Relaxed structures: Sn3SiGe2O12

In Sn3SiGe2O12, every Sn atom was replaced by Zr or Hf. Each began in the structure of Sn3SiGe2O12, and the atoms and the lattice relaxed within its symmetry.

Sn3SiGe2O12 (P2), relaxed in PBE (Quantum ESPRESSO):
{"group": "P2", "cell": {"a": 5.219, "b": 5.882, "c": 9.949, "beta": 92.69}, "sites": [["Ge", "2e", 0.1531, 0.6581, 0.768], ["O", "2e", 0.1768, 0.708, 0.2106], ["O", "2e", 0.213, 0.4796, 0.6307], ["O", "2e", 0.2577, 0.119, 0.4156], ["O", "2e", 0.2811, 0.9329, 0.7406], ["O", "2e", 0.3014, 0.5397, 0.913], ["O", "2e", 0.3144, 0.2186, 0.0912], ["Si", "1c", 0.5, 0.3761, 0], ["Sn", "1b", 0, 0.3019, 0.5], ["Sn", "2e", 0.3491, 0.0051, 0.2411]]}

Sn3SiGe2O12 (P2), relaxed in PBEsol (SIESTA):
{"group": "P2", "cell": {"a": 4.868, "b": 5.691, "c": 9.988, "beta": 91.47}, "sites": [["Ge", "2e", 0.1183, 0.6495, 0.7713], ["O", "2e", 0.2149, 0.951, 0.7447], ["O", "2e", 0.2288, 0.4623, 0.6408], ["O", "2e", 0.2451, 0.681, 0.2212], ["O", "2e", 0.2711, 0.5648, 0.9253], ["O", "2e", 0.2852, 0.1017, 0.4249], ["O", "2e", 0.3026, 0.2293, 0.0942], ["Si", "1c", 0.5, 0.3942, 0], ["Sn", "1b", 0, 0.2993, 0.5], ["Sn", "2e", 0.3796, 0.0137, 0.2434]]}
